Relaxed structures: Ag

In pure Ag, one Ag atom in 27 was replaced by Gd or Er. All runs used one cell of 27 atoms, in which the atoms and the lattice relaxed.

Ag (Fm-3m), relaxed in PBEsol (VASP):
{"group": "Fm-3m", "cell": {"a": 4.053}, "sites": [["Ag", "4a", 0, 0, 0]]}

Ag (Fm-3m), relaxed in SOGGA (VASP):
{"group": "Fm-3m", "cell": {"a": 4.033}, "sites": [["Ag", "4a", 0, 0, 0]]}

Gd substituting for Ag in Ag (Fm-3m), 1 in 27, spin-polarized, relaxed in PBEsol (VASP):
{"group": "Fm-3m", "cell": {"a": 12.259}, "sites": [["Ag", "24e", 0, 0, 0.3336], ["Ag", "32f", 0.1666, 0.1666, 0.3334], ["Ag", "48h", 0, 0.1694, 0.1694], ["Gd", "4a", 0, 0, 0]]}

Gd substituting for Ag in Ag (Fm-3m), 1 in 27, spin-polarized, relaxed in SOGGA (VASP):
{"group": "Fm-3m", "cell": {"a": 12.198}, "sites": [["Ag", "24e", 0, 0, 0.3335], ["Ag", "32f", 0.1666, 0.1666, 0.3334], ["Ag", "48h", 0, 0.1693, 0.1693], ["Gd", "4a", 0, 0, 0]]}

Gd substituting for Ag in Ag (Fm-3m), 1 in 27, spin-polarized, relaxed in r2SCAN (VASP):
{"group": "Fm-3m", "cell": {"a": 12.426}, "sites": [["Ag", "24e", 0, 0, 0.3334], ["Ag", "32f", 0.1666, 0.1666, 0.3334], ["Ag", "48h", 0, 0.1695, 0.1695], ["Gd", "4a", 0, 0, 0]]}
